Crystal record: LiCr2IO6 (R3)

LiCr2IO6 was modelled from LiNi2IO6 (R3) by replacing Ni by Cr.

Structure relaxed by HSE06 in the program VASP. Relaxed separately: r2SCAN (VASP), the machine-learned potential PET-OMat-S and PBEsol (VASP).

Computing times, on virtual CPUs of a shared AMD EPYC server
Method | k-points | One run
HSE06 (VASP) | 3×3×3 | not given
PBEsol (VASP) | 8×8×8 | not given
r2SCAN (VASP) | 8×8×8 | not given
PET-OMat-S | n/a | under 1 s on 1 CPU
PBEsol+DMFT (w2dynamics) | 8×8×8 | 15 min on 8 CPUs
One run is the wall time to compute the 10-atom cell from scratch, at fixed geometry with those k-points, plus any analysis of its bands, orbitals and charges, which differs between methods. Semilocal runs correct the energies, forces and stresses of HSE06 (VASP) for a coarse k-mesh, and a single run's time leaves them out. DMFT's k-points and times are for primitive cells, which can have fewer atoms, and one run covers its bands and all the iterations of its loop.

Spin-orbit coupling is left out of the properties listed below, though the crystal holds I. The formation energy's elemental references include the I2 molecule. The HSE06 k-mesh is coarse, which can put its gap about 0.05 eV off. Bulk LiCr2IO6 was computed with one antiparallel order, which can lower its symmetry. At its relaxed geometry under PBEsol, the parallel order ends within 15 meV per magnetic atom, so the true order is left open.

data_LiCr2IO6
_symmetry_space_group_name_H-M 'R3'
_symmetry_Int_Tables_number 146
_cell_length_a 5.274
_cell_length_b 5.274
_cell_length_c 13.474
_cell_angle_alpha 90
_cell_angle_beta 90
_cell_angle_gamma 120
loop_
_atom_site_label
_atom_site_fract_x
_atom_site_fract_y
_atom_site_fract_z
Li1 0 0 0.0065
O1 0.3228 0.0515 0.129
O2 0.2938 0.3726 0.2827
Cr1 0 0 0.2115
Cr2 0 0 0.7257
I1 0 0 0.5188

Li has 6 O at 2.22 to 2.29 Å; Cr has 6 O at 1.92 to 2.08 Å; I has 6 O at 1.96 to 2.19 Å.

Band gap (eV): HSE06 gives 3.44, r2SCAN gives 2.08, PBEsol gives 0.92
Formation energy (eV/atom): HSE06 gives −1.521, r2SCAN gives −1.631, PBEsol gives −1.472
Volume per atom (Å³): HSE06 gives 10.82, r2SCAN gives 10.83, PET-OMat-S gives 11.32, PBEsol gives 10.58
Bulk modulus (GPa): PET-OMat-S gives 110
Harmonic-mean electron mass (m_e): r2SCAN gives 1.336

In HSE06 the gap is indirect. Dynamical mean-field theory (PBEsol+DMFT in w2dynamics; U = 5.7 eV and J = 0.7 eV on Cr d; a static U of 3 eV on I p and 8 eV on O p) describes the paramagnet at 600 K. Such results depend on U and J, and a gap is typically 0.6 eV off. The paramagnet is an insulator, whose states are 72% Cr d just below the gap and 68% just above. It has a gap of about 2.5 eV and unscreened d moments of up to 2.9 μB.

At 0 K, PET-OMat-S finds no imaginary vibration in a supercell of 80 atoms.